Relaxed structures: TaTiMo2Al12

One point defect at a time was put into TaTiMo2Al12: Mo vacancy; Ta-on-Mo antisite. The perfect cell has 32 atoms. Its lattice was held, and the atoms relaxed.

TaTiMo2Al12 (I4/mmm), relaxed in r2SCAN (VASP):
{"group": "I4/mmm", "cell": {"a": 5.377, "c": 16.806}, "sites": [["Al", "4c", 0, 0.5, 0], ["Al", "4e", 0, 0, 0.2493], ["Al", "16m", 0.2491, 0.2491, 0.375], ["Mo", "4d", 0, 0.5, 0.25], ["Ta", "2a", 0, 0, 0], ["Ti", "2b", 0, 0, 0.5]]}

TaTiMo2Al12 (I4/mmm), relaxed in PBEsol (VASP):
{"group": "I4/mmm", "cell": {"a": 5.371, "c": 16.81}, "sites": [["Al", "4c", 0, 0.5, 0], ["Al", "4e", 0, 0, 0.2491], ["Al", "16m", 0.249, 0.249, 0.3749], ["Mo", "4d", 0, 0.5, 0.25], ["Ta", "2a", 0, 0, 0], ["Ti", "2b", 0, 0, 0.5]]}

A neutral Mo vacancy in TaTiMo2Al12 (I4/mmm), 32-atom cell, relaxed in r2SCAN (VASP):
{"group": "C222", "cell": {"a": 7.604, "b": 16.806, "c": 7.604}, "sites": [["Al", "4g", 0, 0.2495, 0], ["Al", "4h", 0, 0.2479, 0.5], ["Al", "8l", 0.0005, 0.1247, 0.2516], ["Al", "8l", 0.0008, 0.3761, 0.2511], ["Al", "8l", 0.2401, 0.0006, 0.7591], ["Al", "8l", 0.2486, 0.375, 0.0007], ["Al", "8l", 0.2489, 0.376, 0.4994], ["Mo", "2b", 0, 0.5, 0], ["Mo", "2c", 0, 0.5, 0.5], ["Mo", "2d", 0, 0, 0.5], ["Ta", "4k", 0.25, 0.25, 0.7505], ["Ti", "4k", 0.25, 0.25, 0.2493]]}

A neutral Mo vacancy in TaTiMo2Al12 (I4/mmm), 32-atom cell, relaxed in PBEsol (VASP):
{"group": "C222", "cell": {"a": 7.595, "b": 16.81, "c": 7.595}, "sites": [["Al", "4g", 0, 0.2498, 0], ["Al", "4h", 0, 0.2481, 0.5], ["Al", "8l", 0.0006, 0.1249, 0.2517], ["Al", "8l", 0.0008, 0.3762, 0.2513], ["Al", "8l", 0.2395, 0.0007, 0.7598], ["Al", "8l", 0.2485, 0.3749, 0.0009], ["Al", "8l", 0.2489, 0.3761, 0.4993], ["Mo", "2b", 0, 0.5, 0], ["Mo", "2c", 0, 0.5, 0.5], ["Mo", "2d", 0, 0, 0.5], ["Ta", "4k", 0.25, 0.25, 0.7505], ["Ti", "4k", 0.25, 0.25, 0.2492]]}

A neutral Ta-on-Mo antisite in TaTiMo2Al12 (I4/mmm), 32-atom cell, relaxed in r2SCAN (VASP):
{"group": "C222", "cell": {"a": 7.604, "b": 16.806, "c": 7.604}, "sites": [["Al", "4g", 0, 0.2497, 0], ["Al", "4h", 0, 0.2494, 0.5], ["Al", "8l", 0.0008, 0.1249, 0.2506], ["Al", "8l", 0.001, 0.3742, 0.2501], ["Al", "8l", 0.2484, 0.4991, 0.7484], ["Al", "8l", 0.2494, 0.375, 0.0008], ["Al", "8l", 0.25, 0.1257, 0.499], ["Mo", "2b", 0, 0.5, 0], ["Mo", "2c", 0, 0.5, 0.5], ["Mo", "2d", 0, 0, 0.5], ["Ta", "2a", 0, 0, 0], ["Ta", "4k", 0.25, 0.25, 0.7493], ["Ti", "4k", 0.25, 0.25, 0.2509]]}

A neutral Ta-on-Mo antisite in TaTiMo2Al12 (I4/mmm), 32-atom cell, relaxed in PBEsol (VASP):
{"group": "C222", "cell": {"a": 7.595, "b": 16.81, "c": 7.595}, "sites": [["Al", "4g", 0, 0.2497, 0], ["Al", "4h", 0, 0.2494, 0.5], ["Al", "8l", 0.0009, 0.1249, 0.2508], ["Al", "8l", 0.0011, 0.3743, 0.2501], ["Al", "8l", 0.2482, 0.4989, 0.7482], ["Al", "8l", 0.2493, 0.375, 0.0009], ["Al", "8l", 0.25, 0.1256, 0.4989], ["Mo", "2b", 0, 0.5, 0], ["Mo", "2c", 0, 0.5, 0.5], ["Mo", "2d", 0, 0, 0.5], ["Ta", "2a", 0, 0, 0], ["Ta", "4k", 0.25, 0.25, 0.7494], ["Ti", "4k", 0.25, 0.25, 0.2509]]}
